Relaxed structures: CoAgCu5

In CoAgCu5, every Cu atom was replaced by Ni, Ru or Au. Each began in the structure of CoAgCu5, and the atoms and the lattice relaxed within its symmetry.

CoAgCu5 (R3m), spin-polarized, relaxed in PBEsol:
{"group": "R3m", "cell": {"a": 2.583, "c": 43.871}, "sites": [["Ag", "3a", 0, 0, 0], ["Co", "3a", 0, 0, 0.8563], ["Cu", "3a", 0, 0, 0.144], ["Cu", "3a", 0, 0, 0.2811], ["Cu", "3a", 0, 0, 0.4313], ["Cu", "3a", 0, 0, 0.5685], ["Cu", "3a", 0, 0, 0.7188]]}

CoAgNi5 (R3m), spin-polarized, relaxed in r2SCAN:
{"group": "R3m", "cell": {"a": 2.542, "c": 43.492}, "sites": [["Ag", "3a", 0, 0, 0], ["Co", "3a", 0, 0, 0.8562], ["Ni", "3a", 0, 0, 0.1438], ["Ni", "3a", 0, 0, 0.2801], ["Ni", "3a", 0, 0, 0.4314], ["Ni", "3a", 0, 0, 0.5682], ["Ni", "3a", 0, 0, 0.7202]]}

CoAgAu5 (R3m), spin-polarized, unstable to distortion according to a learned potential, relaxed in r2SCAN:
{"group": "R3m", "cell": {"a": 2.895, "c": 48.682}, "sites": [["Ag", "3a", 0, 0, 0.9991], ["Au", "3a", 0, 0, 0.1477], ["Au", "3a", 0, 0, 0.2839], ["Au", "3a", 0, 0, 0.431], ["Au", "3a", 0, 0, 0.5668], ["Au", "3a", 0, 0, 0.7143], ["Co", "3a", 0, 0, 0.8572]]}

CoAgNi5 (R3m), held on the lattice of CoAgCu5, spin-polarized, relaxed in PBEsol:
{"group": "R3m", "cell": {"a": 2.583, "c": 43.871}, "sites": [["Ag", "3a", 0, 0, 0], ["Co", "3a", 0, 0, 0.8561], ["Ni", "3a", 0, 0, 0.1442], ["Ni", "3a", 0, 0, 0.2799], ["Ni", "3a", 0, 0, 0.4317], ["Ni", "3a", 0, 0, 0.5679], ["Ni", "3a", 0, 0, 0.7202]]}

CoAgNi5 (R3m), held on the lattice of CoAgCu5, spin-polarized, relaxed in r2SCAN:
{"group": "R3m", "cell": {"a": 2.597, "c": 44.38}, "sites": [["Ag", "3a", 0, 0, 0.0001], ["Co", "3a", 0, 0, 0.8559], ["Ni", "3a", 0, 0, 0.1439], ["Ni", "3a", 0, 0, 0.2794], ["Ni", "3a", 0, 0, 0.4317], ["Ni", "3a", 0, 0, 0.568], ["Ni", "3a", 0, 0, 0.7209]]}
